Relaxed structures: Hg2ZnSeTe2

Films of Hg2ZnSeTe2 with (010) faces were cut to different thicknesses. Each has the bulk's composition, and bare surfaces. Indices refer to the conventional cell of the ordered crystal (Cm). The in-plane lattice was held at the bulk's, and all atoms relaxed.

The (010) surface of Hg2ZnSeTe2 (Cm), 4.4 Å film, relaxed in r2SCAN (VASP):
12
Lattice="13.289 -0.0081 0 -0.0363 6.2989 0 0 0 15.2086" pbc="T T F"
Te 4.469 1.64 6.169
Te 13.105 1.88 6.168
Se 8.978 1.869 6.473
Hg 2.211 2.967 7.126
Hg 6.686 2.901 7.313
Zn 10.981 2.886 7.315
Zn 4.319 6.04 7.893
Hg 0.023 6.055 7.896
Hg 8.837 6.113 8.083
Se 2.315 5.023 8.736
Te 11.095 4.786 9.04
Te 6.442 5.034 9.041

The (010) surface of Hg2ZnSeTe2 (Cm), 4.4 Å film, relaxed in PBEsol (VASP):
12
Lattice="13.1896 0.0004 0 -0.032 6.2468 0 0 0 15.2086" pbc="T T F"
Te 4.433 1.64 6.168
Te 13.011 1.865 6.182
Se 8.912 1.851 6.459
Hg 2.192 2.95 7.128
Hg 6.644 2.879 7.298
Zn 10.899 2.871 7.324
Hg 0.033 6.003 7.91
Zn 4.289 5.994 7.885
Hg 8.771 6.074 8.08
Se 2.302 4.974 8.75
Te 11.011 4.764 9.041
Te 6.4 4.989 9.026

The (010) surface of Hg2ZnSeTe2 (Cm), 6.6 Å film, relaxed in r2SCAN (VASP):
18
Lattice="13.289 -0.0081 0 -0.0363 6.2989 0 0 0 17.4171" pbc="T T F"
Te 13.158 1.658 6.202
Te 4.393 1.44 6.37
Se 9.011 1.648 6.36
Hg 6.735 2.799 6.959
Zn 10.982 2.831 6.978
Hg 2.185 3.008 6.992
Zn 4.315 0.178 8.709
Hg 8.915 0.328 8.709
Hg 0.009 0.379 8.709
Te 11.062 4.754 8.709
Se 2.236 5.042 8.709
Te 6.536 4.994 8.709
Zn 10.982 2.831 10.44
Hg 2.185 3.008 10.425
Hg 6.735 2.799 10.458
Te 4.393 1.44 11.047
Se 9.011 1.648 11.057
Te 13.158 1.658 11.215

The (010) surface of Hg2ZnSeTe2 (Cm), 6.6 Å film, relaxed in PBEsol (VASP):
18
Lattice="13.1896 0.0004 0 -0.032 6.2468 0 0 0 17.4171" pbc="T T F"
Te 13.057 1.65 6.226
Te 4.367 1.422 6.384
Se 8.937 1.636 6.366
Hg 6.683 2.786 6.984
Zn 10.893 2.821 7.009
Hg 2.17 2.969 7.012
Zn 4.288 0.168 8.709
Hg 0.025 0.359 8.709
Hg 8.853 0.358 8.709
Te 10.98 4.754 8.709
Se 2.221 4.996 8.709
Te 6.504 4.968 8.709
Hg 6.683 2.786 10.434
Zn 10.893 2.821 10.408
Hg 2.17 2.969 10.405
Te 4.367 1.422 11.033
Se 8.937 1.636 11.051
Te 13.057 1.65 11.191

The (010) surface of Hg2ZnSeTe2 (Cm), 8.8 Å film, relaxed in r2SCAN (VASP):
24
Lattice="13.289 -0.0081 0 -0.0363 6.2989 0 0 0 19.6257" pbc="T T F"
Te 13.148 1.759 6.145
Te 4.387 1.448 6.272
Se 8.997 1.755 6.318
Hg 6.683 2.78 7.081
Zn 10.981 2.814 7.13
Hg 2.207 2.962 7.126
Hg 0.125 0.068 8.328
Hg 8.877 0.084 8.338
Zn 4.305 0.053 8.484
Te 6.505 4.918 8.837
Te 11.065 4.721 8.87
Se 2.291 4.934 8.853
Te 4.439 1.575 10.756
Se 8.954 1.78 10.773
Te 13.167 1.764 10.788
Zn 10.932 3.198 11.142
Hg 2.214 3.238 11.287
Hg 6.751 3.213 11.298
Hg 0.02 5.934 12.545
Zn 4.318 5.968 12.496
Hg 8.833 6.107 12.5
Se 2.334 4.909 13.308
Te 11.013 4.593 13.353
Te 6.485 4.913 13.48

The (010) surface of Hg2ZnSeTe2 (Cm), 8.8 Å film, relaxed in PBEsol (VASP):
24
Lattice="13.1896 0.0004 0 -0.032 6.2468 0 0 0 19.6257" pbc="T T F"
Te 13.048 1.713 6.185
Te 4.363 1.441 6.289
Se 8.936 1.7 6.35
Hg 6.656 2.753 7.084
Hg 2.178 2.918 7.128
Zn 10.899 2.788 7.151
Hg 0.076 0.108 8.435
Zn 4.281 0.056 8.491
Hg 8.839 0.17 8.482
Se 2.264 4.898 8.827
Te 6.475 4.891 8.814
Te 10.979 4.678 8.895
Te 4.4 1.554 10.731
Se 8.875 1.775 10.799
Te 13.086 1.768 10.812
Zn 10.859 3.18 11.135
Hg 2.228 3.293 11.144
Hg 6.654 3.232 11.19
Hg 0.045 5.877 12.542
Zn 4.288 5.911 12.475
Hg 8.757 6.041 12.497
Te 10.942 4.565 13.337
Se 2.325 4.823 13.275
Te 6.437 4.836 13.441
